Relaxed structures: Sr4Te3

Films of Sr4Te3 were cut with (11-20) or (10-11) faces. Each has the bulk's composition, and bare surfaces. The in-plane lattice was held at the bulk's, and all atoms relaxed.

The (11-20) surface of Sr4Te3 (R-3m), 11.5 Å film, relaxed in r2SCAN:
35
Lattice="15.5875 -0.0005 0 -1.4005 7.9714 0 0 0 22.1963" pbc="T T F"
Te -0.7 3.986 6.316
Te 3.632 1.805 6.404
Te 10.555 6.166 6.404
Sr 13.429 1.089 6.605
Sr 0.758 6.882 6.605
Sr 9.041 3.364 6.81
Sr 5.146 4.607 6.81
Te 0 0 8.747
Sr 1.434 2.958 8.653
Sr 12.753 5.013 8.653
Sr 5.771 0.951 8.778
Te 11.272 2.05 8.789
Te 2.915 5.921 8.789
Sr 8.416 7.02 8.778
Sr 13.447 1.023 11.098
Te 3.592 1.979 11.098
Sr 8.999 3.027 11.098
Te -0.7 3.986 11.098
Sr 5.188 4.944 11.098
Te 10.595 5.992 11.098
Sr 0.74 6.948 11.098
Te 0 0 13.449
Sr 5.771 0.951 13.418
Te 11.272 2.05 13.407
Te 2.915 5.921 13.407
Sr 8.416 7.02 13.418
Sr 1.434 2.958 13.543
Sr 12.753 5.013 13.543
Sr 9.041 3.364 15.386
Sr 5.146 4.607 15.386
Sr 13.429 1.089 15.591
Sr 0.758 6.882 15.591
Te 3.632 1.805 15.793
Te 10.555 6.166 15.793
Te -0.7 3.986 15.881

The (11-20) surface of Sr4Te3 (R-3m), 11.5 Å film, relaxed in PBEsol:
35
Lattice="15.3406 -0.0002 0 -1.3782 7.8443 0 0 0 22.1963" pbc="T T F"
Te -0.689 3.922 6.363
Te 3.595 1.796 6.456
Te 10.367 6.049 6.456
Sr 13.214 1.066 6.664
Sr 0.748 6.778 6.664
Sr 8.89 3.275 6.863
Sr 5.072 4.569 6.863
Sr 1.408 2.922 8.689
Sr 12.555 4.922 8.689
Te 0 0 8.778
Sr 5.675 0.968 8.821
Te 11.087 1.998 8.832
Te 2.875 5.846 8.832
Sr 8.287 6.877 8.821
Sr 13.244 0.997 11.098
Te 3.526 1.966 11.098
Sr 8.854 2.967 11.098
Te -0.689 3.922 11.098
Sr 5.109 4.877 11.098
Te 10.436 5.878 11.098
Sr 0.719 6.847 11.098
Te 0 0 13.418
Sr 5.675 0.968 13.376
Te 11.087 1.998 13.364
Te 2.875 5.846 13.364
Sr 8.287 6.877 13.376
Sr 1.408 2.922 13.507
Sr 12.555 4.922 13.507
Sr 8.89 3.275 15.333
Sr 5.072 4.569 15.333
Sr 13.214 1.066 15.532
Sr 0.748 6.778 15.532
Te 3.595 1.796 15.74
Te 10.367 6.049 15.74
Te -0.689 3.922 15.833

The (10-11) surface of Sr4Te3 (R-3m), 11.9 Å film, relaxed in r2SCAN:
21
Lattice="4.6728 0 0 -2.3364 15.4114 0 0 0 23.9137" pbc="T T F"
Sr 0 1.897 6.468
Te 2.336 10.467 7.336
Te 2.336 0.08 7.683
Sr 2.336 6.96 7.663
Te 0 4.314 8.527
Sr 2.336 13.526 9.111
Sr 0 9.76 9.27
Sr 2.336 2.307 10.258
Sr 0 6.271 11.198
Te 0 12.329 11.194
Te 0 0.708 11.957
Te 2.336 4.498 12.72
Sr 2.336 10.557 12.715
Sr 0 14.52 13.656
Sr 2.336 7.068 14.644
Sr 0 3.302 14.802
Te 2.336 12.514 15.387
Te 2.336 1.336 16.231
Sr 0 9.868 16.251
Te 0 6.361 16.577
Sr 2.336 14.931 17.446

The (10-11) surface of Sr4Te3 (R-3m), 11.9 Å film, relaxed in PBEsol:
21
Lattice="4.5983 0 0 -2.2991 15.1674 0 0 0 23.9137" pbc="T T F"
Sr 0 1.907 6.535
Te 2.299 10.289 7.387
Te 2.299 0.082 7.725
Sr 2.299 6.856 7.738
Te 0 4.288 8.575
Sr 2.299 13.348 9.171
Sr 0 9.612 9.322
Sr 2.299 2.274 10.259
Sr 0 6.194 11.236
Te 0 12.158 11.212
Te 0 0.697 11.957
Te 2.299 4.403 12.701
Sr 2.299 10.367 12.677
Sr 0 14.288 13.655
Sr 2.299 6.95 14.592
Sr 0 3.213 14.743
Te 2.299 12.273 15.339
Te 2.299 1.311 16.189
Sr 0 9.705 16.175
Te 0 6.272 16.527
Sr 2.299 14.655 17.378
